Computed properties of HgZn3O4 (P3m1)

This crystal was derived from CdZn3O4 (P3m1; itself made from ZnO by substitution) by replacing Cd by Hg.

Structure relaxed by PBE in the program VASP. Relaxed separately: the machine-learned potential MACE-MPA-0.

Computing times, on virtual CPUs of a shared server
Method | k-points | One run
PBE (VASP) | 13×13×4 | 3.7 min on 1 CPU
MACE-MPA-0 | n/a | under 1 s on 1 CPU
One run is the wall time to compute the 8-atom cell from scratch, at fixed geometry with those k-points, plus any analysis of its bands, orbitals and charges, which differs between methods.

The crystal is trigonal (P3m1). Its primitive cell in fractional coordinates:
a, b, c = 3.339, 3.339, 11.326 Å; α, β, γ = 90°, 90°, 120°
O 0.6667 0.3333 0.5553
O 0.3333 0.6667 0.7856
O 0.6667 0.3333 0.0932
O 0.3333 0.6667 0.323
Zn 0.6667 0.3333 0.7312
Zn 0.6667 0.3333 0.2659
Zn 0.3333 0.6667 0.4984
Hg 0.3333 0.6667 0.9868

Zn has 4 O at 1.96 to 2.03 Å; Hg has 4 O at 2.27 to 2.28 Å.

Property | PBE | MACE-MPA-0
Formation energy (eV/atom) | −1.082 | −1.217
Volume per atom (Å³) | 13.67 | 13.71
Bulk modulus (GPa) | n/a | 108

It has no band gap in PBE. mBJ in the program VASP has no result, as it failed a test of convergence.

At 0 K, MACE-MPA-0 finds no imaginary vibration in a supercell of 32 atoms.